Relaxed structures: Zn3Ga

Biaxial strain was applied to Zn3Ga in the (001) plane. Positive strain is tensile. Indices refer to the conventional cell of the ordered crystal (Immm). On the tetragonal axes of the simpler crystal in which Zn and Ga aren't told apart, (001) is of the type {110}. The atoms and the rest of the lattice relaxed, so that the only stress is the imposed one.

Zn3Ga (Immm), unstable to distortion according to a learned potential, relaxed in PBE (VASP):
{"group": "Immm", "cell": {"a": 2.61, "b": 4.985, "c": 10.168}, "sites": [["Ga", "2d", 0, 0.5, 0], ["Zn", "2b", 0, 0.5, 0.5], ["Zn", "4i", 0, 0, 0.2396]]}

Zn3Ga (Immm), -1% biaxial strain in the (001) plane, relaxed in PBE (VASP):
{"group": "Immm", "cell": {"a": 2.584, "b": 4.935, "c": 10.283}, "sites": [["Ga", "2a", 0, 0, 0], ["Zn", "2c", 0, 0, 0.5], ["Zn", "4j", 0, 0.5, 0.2389]]}

Zn3Ga (Immm), +1% biaxial strain in the (001) plane, relaxed in PBE (VASP):
{"group": "Immm", "cell": {"a": 2.636, "b": 5.034, "c": 10.062}, "sites": [["Ga", "2a", 0, 0, 0], ["Zn", "2c", 0, 0, 0.5], ["Zn", "4j", 0, 0.5, 0.2399]]}

Zn3Ga (Immm), +2% biaxial strain in the (001) plane, relaxed in PBE (VASP):
{"group": "Immm", "cell": {"a": 2.662, "b": 5.084, "c": 9.897}, "sites": [["Ga", "2d", 0, 0.5, 0], ["Zn", "2b", 0, 0.5, 0.5], ["Zn", "4i", 0, 0, 0.2404]]}

Zn3Ga (Immm), +2% biaxial strain in the (001) plane, other dimensions held, relaxed in PBE (VASP):
{"group": "Immm", "cell": {"a": 2.662, "b": 5.084, "c": 10.168}, "sites": [["Ga", "2d", 0, 0.5, 0], ["Zn", "2b", 0, 0.5, 0.5], ["Zn", "4i", 0, 0, 0.2392]]}
